Relaxed structures: Al4N3P

Shear strain was applied to Al4N3P between [010] and [100]. The strain is the decrease of the right angle between them, in hundredths of a radian. Indices refer to the conventional cell of the ordered crystal (Cm). Only the atoms relaxed in the strained cells.

Al4N3P (Cm), relaxed in HSE06 (our DFT code):
{"group": "Cm", "cell": {"a": 12.052, "b": 3.288, "c": 5.697, "beta": 117.26}, "sites": [["Al", "2a", 0.0221, 0, 0.3477], ["Al", "2a", 0.2274, 0, 0.8628], ["Al", "2a", 0.2498, 0.5, 0.4483], ["Al", "2a", 0.4973, 0, 0.8359], ["N", "2a", 0.0505, 0, 0.7175], ["N", "2a", 0.0714, 0.5, 0.242], ["N", "2a", 0.3077, 0, 0.6448], ["P", "2a", 0.3139, 0.5, 0.141]]}

Al4N3P (Cm), relaxed in GAM (VASP):
{"group": "Cm", "cell": {"a": 12.139, "b": 3.3, "c": 5.747, "beta": 117.62}, "sites": [["Al", "2a", 0.0014, 0.5, 0.165], ["Al", "2a", 0.2515, 0, 0.555], ["Al", "2a", 0.2701, 0.5, 0.1343], ["Al", "2a", 0.4797, 0.5, 0.6527], ["N", "2a", 0.1925, 0.5, 0.3557], ["N", "2a", 0.43, 0, 0.759], ["N", "2a", 0.4478, 0.5, 0.2811], ["P", "2a", 0.1869, 0, 0.8572]]}

Al4N3P (Cm), +0.75% shear strain between [010] and [100], relaxed in HSE06 (our DFT code):
8
Lattice="3.2884 0.0123 0 0.0097 2.6037 5.0675 -1.6668 -6.0323 -0.0065" pbc="T T T"
Al 1.635 -2.922 0.692
Al 1.647 0.401 0.832
N 1.627 -4.676 1.426
N 1.637 -1.387 1.798
Al -0.009 -1.579 2.792
Al 1.633 -4.056 3.299
N -0.013 -3.192 3.836
P 0 -0.006 4.35

Al4N3P (Cm), +0.75% shear strain between [010] and [100], relaxed in PBEsol (our DFT code):
8
Lattice="3.2965 0.0124 0 0.0098 2.6008 5.0714 -1.6709 -6.0382 0.0001" pbc="T T T"
Al 1.639 -2.931 0.698
Al 1.651 0.396 0.828
N 1.631 -4.691 1.433
N 1.641 -1.385 1.802
Al -0.009 -1.579 2.795
Al 1.637 -4.062 3.307
N -0.014 -3.197 3.845
P 0 -0.006 4.36

Al4N3P (Cm), +0.75% shear strain between [010] and [100], relaxed in r2SCAN (our DFT code):
8
Lattice="3.2922 0.0124 0 0.0097 2.6083 5.0734 -1.6687 -6.0421 -0.0068" pbc="T T T"
Al 1.637 -2.923 0.69
Al 1.649 0.403 0.834
N 1.629 -4.68 1.425
N 1.639 -1.388 1.8
Al -0.009 -1.583 2.798
Al 1.634 -4.067 3.303
N -0.014 -3.199 3.84
P 0 -0.008 4.354

Al4N3P (Cm), +0.75% shear strain between [010] and [100], relaxed in GAM (VASP):
8
Lattice="3.3008 0.0124 0.0001 0.0098 2.6397 5.1045 -1.6731 -6.0753 -0.0272" pbc="T T T"
Al 1.641 -2.917 0.671
Al 1.652 0.424 0.842
N 1.633 -4.688 1.41
N 1.644 -1.392 1.806
Al -0.009 -1.588 2.819
Al 1.638 -4.093 3.306
N -0.014 -3.216 3.851
P 0 -0.006 4.366

Al4N3P (Cm), +1.5% shear strain between [010] and [100], relaxed in HSE06 (our DFT code):
8
Lattice="3.2884 0.0247 0 0.0195 2.6037 5.0675 -1.6893 -6.0385 -0.0065" pbc="T T T"
Al 1.625 -2.916 0.692
Al 1.649 0.407 0.832
N 1.61 -4.67 1.426
N 1.63 -1.381 1.798
Al -0.017 -1.579 2.792
Al 1.621 -4.05 3.299
N -0.027 -3.192 3.836
P 0 -0.006 4.35

Al4N3P (Cm), +1.5% shear strain between [010] and [100], relaxed in PBEsol (our DFT code):
8
Lattice="3.2965 0.0247 0 0.0195 2.6008 5.0714 -1.6935 -6.0444 0.0001" pbc="T T T"
Al 1.629 -2.925 0.698
Al 1.654 0.402 0.828
N 1.613 -4.685 1.434
N 1.633 -1.379 1.802
Al -0.017 -1.58 2.795
Al 1.626 -4.056 3.307
N -0.027 -3.196 3.845
P -0.001 -0.006 4.36

Al4N3P (Cm), +1.5% shear strain between [010] and [100], relaxed in r2SCAN (our DFT code):
8
Lattice="3.2922 0.0247 0 0.0195 2.6083 5.0734 -1.6913 -6.0483 -0.0068" pbc="T T T"
Al 1.627 -2.917 0.69
Al 1.651 0.409 0.834
N 1.612 -4.673 1.425
N 1.632 -1.382 1.8
Al -0.018 -1.583 2.798
Al 1.623 -4.06 3.303
N -0.027 -3.199 3.84
P 0 -0.008 4.354

Al4N3P (Cm), +1.5% shear strain between [010] and [100], relaxed in GAM (VASP):
8
Lattice="3.3008 0.0249 0.0001 0.0195 2.6397 5.1045 -1.6957 -6.0815 -0.0272" pbc="T T T"
Al 1.631 -2.911 0.671
Al 1.654 0.431 0.842
N 1.616 -4.681 1.41
N 1.637 -1.385 1.805
Al -0.017 -1.588 2.819
Al 1.626 -4.087 3.306
N -0.027 -3.216 3.851
P 0 -0.006 4.366

Al4N3P (Cm), +2.25% shear strain between [010] and [100], relaxed in HSE06 (our DFT code):
8
Lattice="3.2884 0.037 0 0.0292 2.6037 5.0675 -1.7119 -6.0446 -0.0065" pbc="T T T"
Al 1.615 -2.91 0.691
Al 1.652 0.413 0.831
N 1.592 -4.663 1.426
N 1.623 -1.375 1.797
Al -0.026 -1.579 2.793
Al 1.61 -4.044 3.299
N -0.04 -3.192 3.836
P -0.001 -0.006 4.35

Al4N3P (Cm), +2.25% shear strain between [010] and [100], relaxed in PBEsol (our DFT code):
8
Lattice="3.2965 0.0371 0 0.0293 2.6008 5.0714 -1.7161 -6.0506 0.0001" pbc="T T T"
Al 1.619 -2.919 0.698
Al 1.657 0.408 0.828
N 1.596 -4.678 1.434
N 1.626 -1.373 1.802
Al -0.026 -1.58 2.795
Al 1.614 -4.049 3.307
N -0.041 -3.196 3.845
P -0.001 -0.006 4.36

Al4N3P (Cm), +2.25% shear strain between [010] and [100], relaxed in r2SCAN (our DFT code):
8
Lattice="3.2922 0.0371 0 0.0292 2.6083 5.0734 -1.7139 -6.0545 -0.0068" pbc="T T T"
Al 1.618 -2.911 0.69
Al 1.654 0.415 0.833
N 1.594 -4.667 1.426
N 1.625 -1.376 1.8
Al -0.026 -1.583 2.798
Al 1.611 -4.054 3.303
N -0.041 -3.199 3.841
P 0 -0.008 4.354

Al4N3P (Cm), +2.25% shear strain between [010] and [100], relaxed in GAM (VASP):
8
Lattice="3.3008 0.0373 0.0002 0.0293 2.6397 5.1045 -1.7184 -6.0877 -0.0272" pbc="T T T"
Al 1.622 -2.905 0.671
Al 1.656 0.437 0.842
N 1.599 -4.675 1.411
N 1.631 -1.379 1.805
Al -0.026 -1.588 2.819
Al 1.614 -4.081 3.306
N -0.041 -3.216 3.851
P 0 -0.006 4.365
